Relaxed structures: FeNi2

In FeNi2, every Ni atom was replaced by Co or Pt. Each began in the structure of FeNi2, and the atoms and the lattice relaxed within its symmetry.

FeCo2 (I4/mmm), spin-polarized, relaxed in r2SCAN (our DFT code):
{"group": "I4/mmm", "cell": {"a": 2.507, "c": 10.623}, "sites": [["Co", "4e", 0, 0, 0.3277], ["Fe", "2a", 0, 0, 0]]}

FePt2 (I4/mmm), spin-polarized, relaxed in PBE (VASP):
{"group": "I4/mmm", "cell": {"a": 2.749, "c": 11.538}, "sites": [["Fe", "2a", 0, 0, 0], ["Pt", "4e", 0, 0, 0.3424]]}

FePt2 (I4/mmm), spin-polarized, relaxed in r2SCAN (our DFT code):
{"group": "I4/mmm", "cell": {"a": 2.74, "c": 11.48}, "sites": [["Fe", "2a", 0, 0, 0], ["Pt", "4e", 0, 0, 0.3423]]}

FePt2 (I4/mmm), held on the lattice of FeNi2, spin-polarized, relaxed in PBE (VASP):
{"group": "I4/mmm", "cell": {"a": 2.514, "c": 10.591}, "sites": [["Fe", "2a", 0, 0, 0], ["Pt", "4e", 0, 0, 0.343]]}

FePt2 (I4/mmm), held on the lattice of FeNi2, spin-polarized, relaxed in r2SCAN (our DFT code) (doubtful):
{"group": "I4/mmm", "cell": {"a": 2.5, "c": 10.504}, "sites": [["Fe", "2a", 0, 0, 0], ["Pt", "4e", 0, 0, 0.3425]]}
